Relaxed structures: SnTaO3

In SnTaO3, a fraction x of the Sn atoms was replaced by Ge. Every composition used one cell of 10 atoms with 2 of these sites, and the atoms and the lattice relaxed.

SnTaO3 (C2), relaxed in mBEEF (VASP):
{"group": "C2", "cell": {"a": 5.316, "b": 9.21, "c": 7.067, "beta": 103.27}, "sites": [["O", "4c", 0.042, 0.3261, 0.3336], ["O", "4c", 0.1467, 0.0263, 0.3293], ["O", "4c", 0.155, 0.6216, 0.3407], ["Sn", "2a", 0, 0.3287, 0], ["Sn", "2a", 0, 0.9947, 0], ["Ta", "2b", 0, 0.1593, 0.5], ["Ta", "2b", 0, 0.4976, 0.5]]}

SnGeTa2O6 (C2), relaxed in PBEsol (VASP):
{"group": "C2", "cell": {"a": 5.26, "b": 9.163, "c": 6.964, "beta": 106.13}, "sites": [["Ge", "2a", 0, 0.0131, 0], ["O", "4c", 0.0511, 0.3223, 0.3343], ["O", "4c", 0.1337, 0.0215, 0.3205], ["O", "4c", 0.1417, 0.6192, 0.3315], ["Sn", "2a", 0, 0.3397, 0], ["Ta", "2b", 0, 0.1552, 0.5], ["Ta", "2b", 0, 0.4941, 0.5]]}

SnGeTa2O6 (C2), relaxed in mBEEF (VASP):
{"group": "C2", "cell": {"a": 5.265, "b": 9.197, "c": 6.992, "beta": 106.0}, "sites": [["Ge", "2a", 0, 0.0144, 0], ["O", "4c", 0.0445, 0.322, 0.3344], ["O", "4c", 0.137, 0.0243, 0.3212], ["O", "4c", 0.1453, 0.6163, 0.3348], ["Sn", "2a", 0, 0.3398, 0], ["Ta", "2b", 0, 0.1554, 0.5], ["Ta", "2b", 0, 0.4935, 0.5]]}

GeTaO3 (C2), unstable to distortion according to a learned potential, relaxed in PBEsol (VASP):
{"group": "C2", "cell": {"a": 5.264, "b": 9.069, "c": 6.729, "beta": 103.82}, "sites": [["Ge", "2a", 0, 0.0035, 0], ["Ge", "2a", 0, 0.3272, 0], ["O", "4c", 0.0513, 0.3252, 0.3238], ["O", "4c", 0.1385, 0.0189, 0.3206], ["O", "4c", 0.147, 0.6267, 0.3304], ["Ta", "2b", 0, 0.1582, 0.5], ["Ta", "2b", 0, 0.4978, 0.5]]}

GeTaO3 (C2), unstable to distortion according to a learned potential, relaxed in mBEEF (VASP):
{"group": "C2", "cell": {"a": 5.28, "b": 9.096, "c": 6.753, "beta": 103.53}, "sites": [["Ge", "2a", 0, 0.0043, 0], ["Ge", "2a", 0, 0.3248, 0], ["O", "4c", 0.0446, 0.325, 0.3243], ["O", "4c", 0.1423, 0.0224, 0.3209], ["O", "4c", 0.1509, 0.6242, 0.3339], ["Ta", "2b", 0, 0.1583, 0.5], ["Ta", "2b", 0, 0.4978, 0.5]]}
